Relaxed structures: Nb2Sn

In Nb2Sn, a fraction x of the Nb atoms was replaced by Hf. Every composition used one cell of 6 atoms with 4 of these sites, and the atoms and the lattice relaxed.

Nb2Sn (Fmmm), relaxed in r2SCAN (our DFT code):
{"group": "Fmmm", "cell": {"a": 5.022, "b": 5.023, "c": 9.108}, "sites": [["Nb", "8i", 0, 0, 0.3263], ["Sn", "4a", 0, 0, 0]]}

Nb2Sn (started in Fmmm), relaxed in PBEsol (our DFT code) (doubtful: it relaxed to a cell whose proportions differ from the given one's by over 8%):
{"group": "I4/mmm", "cell": {"a": 3.517, "c": 9.07}, "sites": [["Nb", "4e", 0, 0, 0.3256], ["Sn", "2a", 0, 0, 0]]}

Nb2Sn (started in Fmmm), relaxed in AM05 (VASP):
{"group": "I4/mmm", "cell": {"a": 3.52, "c": 9.078}, "sites": [["Nb", "4e", 0, 0, 0.3259], ["Sn", "2a", 0, 0, 0]]}

Nb2Sn (Fmmm), relaxed in TM (VASP):
{"group": "Fmmm", "cell": {"a": 4.983, "b": 4.986, "c": 9.089}, "sites": [["Nb", "8i", 0, 0, 0.3264], ["Sn", "4a", 0, 0, 0]]}

Nb2Sn (Fmmm), relaxed in HSE06 (our DFT code):
{"group": "Fmmm", "cell": {"a": 5.005, "b": 5.006, "c": 9.044}, "sites": [["Nb", "8i", 0, 0, 0.3269], ["Sn", "4a", 0, 0, 0]]}

Nb2Sn (started in Fmmm), relaxed in optB88-vdW (CP2K):
{"group": "I4/mmm", "cell": {"a": 3.576, "c": 9.266}, "sites": [["Nb", "4e", 0, 0, 0.3241], ["Sn", "2a", 0, 0, 0]]}

HfNb3Sn2 (Amm2), relaxed in TM (VASP):
{"group": "Amm2", "cell": {"a": 5.031, "b": 5.032, "c": 9.178}, "sites": [["Hf", "2b", 0.5, 0, 0.829], ["Nb", "2a", 0, 0, 0.3257], ["Nb", "2a", 0, 0, 0.6685], ["Nb", "2b", 0.5, 0, 0.1729], ["Sn", "2a", 0, 0, 0.0018], ["Sn", "2b", 0.5, 0, 0.502]]}

HfNbSn (Fmm2), relaxed in r2SCAN (our DFT code):
{"group": "Fmm2", "cell": {"a": 5.12, "b": 5.121, "c": 9.298}, "sites": [["Hf", "4a", 0, 0, 0.67], ["Nb", "4a", 0, 0, 0.3343], ["Sn", "4a", 0, 0, 0.9958]]}

HfNbSn (started in Fmm2), relaxed in PBEsol (our DFT code) (doubtful: it relaxed to a cell whose proportions differ from the given one's by over 8%):
{"group": "I4mm", "cell": {"a": 3.591, "c": 9.227}, "sites": [["Hf", "2a", 0, 0, 0.3297], ["Nb", "2a", 0, 0, 0.6663], ["Sn", "2a", 0, 0, 0.0041]]}

HfNbSn (started in Fmm2), relaxed in AM05 (VASP):
{"group": "I4mm", "cell": {"a": 3.588, "c": 9.237}, "sites": [["Hf", "2a", 0, 0, 0.3295], ["Nb", "2a", 0, 0, 0.6664], ["Sn", "2a", 0, 0, 0.0041]]}

HfNbSn (started in Fmm2), relaxed in TM (VASP):
{"group": "I4mm", "cell": {"a": 3.593, "c": 9.254}, "sites": [["Hf", "2a", 0, 0, 0.33], ["Nb", "2a", 0, 0, 0.6658], ["Sn", "2a", 0, 0, 0.0042]]}

HfNbSn (Fmm2), relaxed in HSE06 (our DFT code):
{"group": "Fmm2", "cell": {"a": 5.109, "b": 5.112, "c": 9.292}, "sites": [["Hf", "4a", 0, 0, 0.3299], ["Nb", "4a", 0, 0, 0.6651], ["Sn", "4a", 0, 0, 0.005]]}

HfNbSn (started in Fmm2), relaxed in optB88-vdW (CP2K):
{"group": "I4mm", "cell": {"a": 3.652, "c": 9.398}, "sites": [["Hf", "2a", 0, 0, 0.3284], ["Nb", "2a", 0, 0, 0.6674], ["Sn", "2a", 0, 0, 0.0042]]}

Hf3NbSn2 (Amm2), relaxed in PBEsol (our DFT code) (doubtful: it relaxed to a cell whose proportions differ from the given one's by over 8%):
{"group": "Amm2", "cell": {"a": 5.126, "b": 5.128, "c": 9.337}, "sites": [["Hf", "2a", 0, 0, 0.3343], ["Hf", "2b", 0.5, 0, 0.1623], ["Hf", "2b", 0.5, 0, 0.8325], ["Nb", "2a", 0, 0, 0.6664], ["Sn", "2a", 0, 0, 0.0018], ["Sn", "2b", 0.5, 0, 0.5027]]}

Hf3NbSn2 (Amm2), relaxed in TM (VASP):
{"group": "Amm2", "cell": {"a": 5.123, "b": 5.129, "c": 9.377}, "sites": [["Hf", "2a", 0, 0, 0.3346], ["Hf", "2b", 0.5, 0, 0.1622], ["Hf", "2b", 0.5, 0, 0.8327], ["Nb", "2a", 0, 0, 0.666], ["Sn", "2a", 0, 0, 0.0017], ["Sn", "2b", 0.5, 0, 0.5029]]}

Hf2Sn (Fmmm), relaxed in r2SCAN (our DFT code):
{"group": "Fmmm", "cell": {"a": 5.179, "b": 5.18, "c": 9.692}, "sites": [["Hf", "8i", 0, 0, 0.3359], ["Sn", "4a", 0, 0, 0]]}

Hf2Sn (Fmmm), relaxed in PBEsol (our DFT code) (doubtful: it relaxed to a cell whose proportions differ from the given one's by over 8%):
{"group": "Fmmm", "cell": {"a": 5.143, "b": 5.144, "c": 9.596}, "sites": [["Hf", "8i", 0, 0, 0.3356], ["Sn", "4a", 0, 0, 0]]}

Hf2Sn (Fmmm), relaxed in TM (VASP):
{"group": "Fmmm", "cell": {"a": 5.142, "b": 5.144, "c": 9.613}, "sites": [["Hf", "8i", 0, 0, 0.3358], ["Sn", "4a", 0, 0, 0]]}

Hf2Sn (Fmmm), relaxed in HSE06 (our DFT code):
{"group": "Fmmm", "cell": {"a": 5.178, "b": 5.184, "c": 9.736}, "sites": [["Hf", "8i", 0, 0, 0.3362], ["Sn", "4a", 0, 0, 0]]}

Hf2Sn (Fmmm), relaxed in optB88-vdW (CP2K):
{"group": "Fmmm", "cell": {"a": 5.22, "b": 5.223, "c": 9.784}, "sites": [["Hf", "8i", 0, 0, 0.335], ["Sn", "4a", 0, 0, 0]]}
